Relaxed structures: Mn2InTaO6

In Mn2InTaO6, one In atom in 4 was replaced by Tl or Pb. All runs used one cell of 40 atoms, in which the atoms and the lattice relaxed.

Mn2InTaO6 (R3), spin-polarized, relaxed in r2SCAN+rVV10:
{"group": "R3", "cell": {"a": 5.352, "c": 14.151}, "sites": [["In", "3a", 0, 0, 0.2836], ["Mn", "3a", 0, 0, 0.0003], ["Mn", "3a", 0, 0, 0.5039], ["O", "9b", 0.0011, 0.3687, 0.0532], ["O", "9b", 0.0117, 0.7174, 0.8819], ["Ta", "3a", 0, 0, 0.7864]]}

Mn2InTaO6 (R3), spin-polarized, relaxed in r2SCAN0:
{"group": "R3", "cell": {"a": 5.349, "c": 14.143}, "sites": [["In", "3a", 0, 0, 0.2837], ["Mn", "3a", 0, 0, 0.0007], ["Mn", "3a", 0, 0, 0.5036], ["O", "9b", 0.0006, 0.3732, 0.0534], ["O", "9b", 0.0163, 0.7204, 0.8815], ["Ta", "3a", 0, 0, 0.7869]]}

Tl substituting for In in Mn2InTaO6 (R3), 1 in 4, spin-polarized, relaxed in r2SCAN:
{"group": "R3", "cell": {"a": 10.758, "c": 14.259}, "sites": [["In", "9b", 0.0004, 0.5007, 0.2834], ["Mn", "3a", 0, 0, 0.5013], ["Mn", "3a", 0, 0, 0.9999], ["Mn", "9b", 0.0035, 0.5032, 0.5024], ["Mn", "9b", 0.1668, 0.335, 0.3328], ["O", "9b", 0.0007, 0.3157, 0.0524], ["O", "9b", 0.0189, 0.8517, 0.7205], ["O", "9b", 0.0229, 0.1942, 0.2158], ["O", "9b", 0.0258, 0.6884, 0.2168], ["O", "9b", 0.1476, 0.008, 0.8817], ["O", "9b", 0.1499, 0.6667, 0.7216], ["O", "9b", 0.1614, 0.4763, 0.2147], ["O", "9b", 0.1679, 0.1542, 0.3897], ["Ta", "3a", 0, 0, 0.7867], ["Ta", "9b", 0.167, 0.3348, 0.1194], ["Tl", "3a", 0, 0, 0.2773]]}

Tl substituting for In in Mn2InTaO6 (R3), 1 in 4, spin-polarized, relaxed in PBEsol:
{"group": "R3", "cell": {"a": 10.682, "c": 14.236}, "sites": [["In", "9b", 0.0008, 0.5008, 0.2833], ["Mn", "3a", 0, 0, 0.4983], ["Mn", "3a", 0, 0, 0.9992], ["Mn", "9b", 0.0041, 0.5037, 0.5013], ["Mn", "9b", 0.167, 0.3347, 0.3314], ["O", "9b", 0.0006, 0.3191, 0.0523], ["O", "9b", 0.0158, 0.8481, 0.7209], ["O", "9b", 0.0205, 0.197, 0.2164], ["O", "9b", 0.0239, 0.6896, 0.2177], ["O", "9b", 0.1466, 0.005, 0.8826], ["O", "9b", 0.1531, 0.6672, 0.7222], ["O", "9b", 0.1654, 0.4794, 0.2152], ["O", "9b", 0.1671, 0.1577, 0.3904], ["Ta", "3a", 0, 0, 0.787], ["Ta", "9b", 0.1671, 0.3352, 0.1192], ["Tl", "3a", 0, 0, 0.2756]]}

Tl substituting for In in Mn2InTaO6 (R3), 1 in 4, spin-polarized, relaxed in r2SCAN+rVV10:
{"group": "R3", "cell": {"a": 10.736, "c": 14.188}, "sites": [["In", "9b", 0.0004, 0.5008, 0.2831], ["Mn", "3a", 0, 0, 0.0002], ["Mn", "3a", 0, 0, 0.5012], ["Mn", "9b", 0.0035, 0.5032, 0.5025], ["Mn", "9b", 0.1667, 0.335, 0.3333], ["O", "9b", 0.0002, 0.3155, 0.0523], ["O", "9b", 0.0187, 0.8512, 0.7203], ["O", "9b", 0.0228, 0.1947, 0.2161], ["O", "9b", 0.0257, 0.6885, 0.2169], ["O", "9b", 0.1475, 0.0078, 0.8818], ["O", "9b", 0.1503, 0.667, 0.7216], ["O", "9b", 0.1616, 0.4765, 0.2147], ["O", "9b", 0.1674, 0.1541, 0.3895], ["Ta", "3a", 0, 0, 0.7865], ["Ta", "9b", 0.1671, 0.3349, 0.1192], ["Tl", "3a", 0, 0, 0.2767]]}

Tl substituting for In in Mn2InTaO6 (R3), 1 in 4, spin-polarized, relaxed in r2SCAN0:
{"group": "R3", "cell": {"a": 10.729, "c": 14.182}, "sites": [["In", "9b", 0.0003, 0.5006, 0.2833], ["Mn", "3a", 0, 0, 0.0003], ["Mn", "3a", 0, 0, 0.502], ["Mn", "9b", 0.0029, 0.5025, 0.5024], ["Mn", "9b", 0.1668, 0.3351, 0.3337], ["O", "9b", 0.0006, 0.3134, 0.0526], ["O", "9b", 0.0212, 0.8539, 0.7203], ["O", "9b", 0.0248, 0.1922, 0.2154], ["O", "9b", 0.0271, 0.6874, 0.2164], ["O", "9b", 0.1478, 0.6668, 0.7214], ["O", "9b", 0.1482, 0.01, 0.8813], ["O", "9b", 0.1589, 0.4744, 0.2145], ["O", "9b", 0.1677, 0.1513, 0.3895], ["Ta", "3a", 0, 0, 0.7869], ["Ta", "9b", 0.167, 0.3345, 0.1198], ["Tl", "3a", 0, 0, 0.2783]]}

Tl substituting for In in Mn2InTaO6 (R3), 1 in 4, spin-polarized, relaxed in HSE06:
{"group": "R3", "cell": {"a": 10.767, "c": 14.275}, "sites": [["In", "9b", 0.0003, 0.5006, 0.2833], ["Mn", "3a", 0, 0, 0], ["Mn", "3a", 0, 0, 0.5023], ["Mn", "9b", 0.0029, 0.5026, 0.5025], ["Mn", "9b", 0.1669, 0.3351, 0.3332], ["O", "9b", 0.0003, 0.8151, 0.0548], ["O", "9b", 0.0012, 0.3144, 0.0526], ["O", "9b", 0.0204, 0.8536, 0.7205], ["O", "9b", 0.0244, 0.1922, 0.2152], ["O", "9b", 0.0267, 0.6875, 0.2163], ["O", "9b", 0.148, 0.0093, 0.8813], ["O", "9b", 0.1596, 0.4748, 0.2145], ["O", "9b", 0.1682, 0.1523, 0.3896], ["Ta", "3a", 0, 0, 0.787], ["Ta", "9b", 0.167, 0.3345, 0.1198], ["Tl", "3a", 0, 0, 0.2786]]}

Pb substituting for In in Mn2InTaO6 (R3), 1 in 4, spin-polarized, relaxed in r2SCAN:
{"group": "R3", "cell": {"a": 10.758, "c": 14.34}, "sites": [["In", "9b", 0.0065, 0.5029, 0.2821], ["Mn", "3a", 0, 0, 0.4828], ["Mn", "3a", 0, 0, 0.9988], ["Mn", "9b", 0.0009, 0.5028, 0.001], ["Mn", "9b", 0.0084, 0.5085, 0.5027], ["O", "9b", 0.0029, 0.8186, 0.0588], ["O", "9b", 0.0162, 0.3491, 0.7164], ["O", "9b", 0.0186, 0.8506, 0.7228], ["O", "9b", 0.0242, 0.2221, 0.2176], ["O", "9b", 0.0269, 0.6923, 0.2206], ["O", "9b", 0.1495, 0.0131, 0.8826], ["O", "9b", 0.1617, 0.1502, 0.3955], ["O", "9b", 0.1693, 0.0121, 0.5434], ["Pb", "3a", 0, 0, 0.26], ["Ta", "3a", 0, 0, 0.7876], ["Ta", "9b", 0.1626, 0.3357, 0.1197]]}

Pb substituting for In in Mn2InTaO6 (R3), 1 in 4, spin-polarized, relaxed in PBEsol:
{"group": "R3", "cell": {"a": 10.679, "c": 14.31}, "sites": [["In", "9b", 0.0069, 0.5027, 0.2819], ["Mn", "3a", 0, 0, 0.4821], ["Mn", "3a", 0, 0, 0.9988], ["Mn", "9b", 0.0013, 0.5033, 0.999], ["Mn", "9b", 0.0084, 0.5088, 0.5018], ["O", "9b", 0.0002, 0.3212, 0.0496], ["O", "9b", 0.0016, 0.8202, 0.0586], ["O", "9b", 0.0019, 0.6415, 0.8881], ["O", "9b", 0.0155, 0.8471, 0.7231], ["O", "9b", 0.0217, 0.2216, 0.2171], ["O", "9b", 0.1483, 0.0094, 0.8837], ["O", "9b", 0.1607, 0.1532, 0.3964], ["O", "9b", 0.1688, 0.0144, 0.5443], ["Pb", "3a", 0, 0, 0.2606], ["Ta", "3a", 0, 0, 0.7882], ["Ta", "9b", 0.1628, 0.3358, 0.1193]]}

Pb substituting for In in Mn2InTaO6 (R3), 1 in 4, spin-polarized, relaxed in r2SCAN+rVV10:
{"group": "R3", "cell": {"a": 10.735, "c": 14.25}, "sites": [["In", "9b", 0.0063, 0.5029, 0.2819], ["Mn", "3a", 0, 0, 0.4823], ["Mn", "3a", 0, 0, 0.9993], ["Mn", "9b", 0.0008, 0.5025, 0.0017], ["Mn", "9b", 0.0082, 0.5082, 0.5029], ["O", "9b", 0.0025, 0.8187, 0.0587], ["O", "9b", 0.0169, 0.3486, 0.7169], ["O", "9b", 0.0183, 0.85, 0.7226], ["O", "9b", 0.0243, 0.223, 0.2185], ["O", "9b", 0.0269, 0.6923, 0.2204], ["O", "9b", 0.1494, 0.0128, 0.8827], ["O", "9b", 0.1613, 0.1496, 0.3945], ["O", "9b", 0.1688, 0.0121, 0.5435], ["Pb", "3a", 0, 0, 0.2582], ["Ta", "3a", 0, 0, 0.7874], ["Ta", "9b", 0.1628, 0.336, 0.1197]]}
